Relaxed structures: Ru2CoNiAl4

In Ru2CoNiAl4, every Al atom was replaced by Ge or Pt. Each began in the structure of Ru2CoNiAl4, and the atoms and the lattice relaxed within its symmetry.

Ru2CoNiPt4 (R-3m), held on the lattice of Ru2CoNiAl4, spin-polarized, relaxed in PBEsol (VASP):
{"group": "R-3m", "cell": {"a": 4.119, "c": 20.158}, "sites": [["Co", "3b", 0, 0, 0.5], ["Ni", "3a", 0, 0, 0], ["Pt", "6c", 0, 0, 0.1198], ["Pt", "6c", 0, 0, 0.3708], ["Ru", "6c", 0, 0, 0.2438]]}
